Computed properties of As3PSe6 (Cm)

This crystal was built from Bi2Se3 (C2/m) by replacing Bi by P, then replacing 75% of the P by As in an ordered pattern.

How was it computed?
Structure relaxed by HSE06+D3 in the program VASP. Relaxed separately: r2SCAN+D3(BJ) (VASP) and the machine-learned potential PET-OMat-S+D3(BJ).

Computing times, on virtual CPUs of a shared AMD EPYC server
Method | k-points | One run
HSE06+D3 (VASP) | 4×4×2 | 7.9 min on 16 CPUs
r2SCAN+D3(BJ) (VASP) | 8×8×3 | 7.7 min on 2 CPUs
PET-OMat-S+D3(BJ) | n/a | under 1 s on 1 CPU
One run is the wall time to compute the 10-atom cell from scratch, at fixed geometry with those k-points, plus any analysis of its bands, orbitals and charges, which differs between methods. Semilocal runs correct the energies, forces and stresses of HSE06+D3 (VASP) for a coarse k-mesh, and a single run's time leaves them out.

The formation energy's elemental references include orthorhombic P. HSE06+D3 (VASP): In tests on layered crystals, this functional mostly had a layer's own lattice within 1%, but put the layers 2 to 3% too far apart. The HSE06+D3 k-mesh is coarse, which can put its gap about 0.05 eV off.

Where are the atoms?
The crystal is monoclinic (Cm). Its primitive cell in POSCAR format:
As3PSe6
1.0
6.603 -1.8276 -1.2403
6.603 1.8276 -1.2403
-2.0754 0 10.3371
Se As P
6 3 1
Direct
0.1063 0.1063 0.1925
0.9014 0.9014 0.8206
0.3619 0.3619 0.5025
0.6341 0.6341 0.4883
0.3558 0.3558 0.1294
0.6458 0.6458 0.8647
0.9599 0.9599 0.2747
0.0374 0.0374 0.7231
0.2774 0.2774 0.6619
0.7202 0.7202 0.3424

What is known of its stability?
At 0 K, PET-OMat-S+D3(BJ) finds it unstable, with imaginary vibration at the zone centre (down to 45i cm⁻¹).

What does the calculation predict?
Band gap (eV): HSE06+D3 gives 1.19, r2SCAN+D3(BJ) gives 0.77
Formation energy (eV/atom): r2SCAN+D3(BJ) gives −0.064, PET-OMat-S+D3(BJ) gives −0.061
Volume per atom (Å³): HSE06+D3 gives 24.01, r2SCAN+D3(BJ) gives 23.80, PET-OMat-S+D3(BJ) gives 22.84
Harmonic-mean electron mass (m_e): r2SCAN+D3(BJ) gives 0.167

In HSE06+D3 the gap is direct; the valence edge is mainly Se p. Rev-vdW-DF2 in the program VASP disagrees on the band gap, giving 0.47 eV.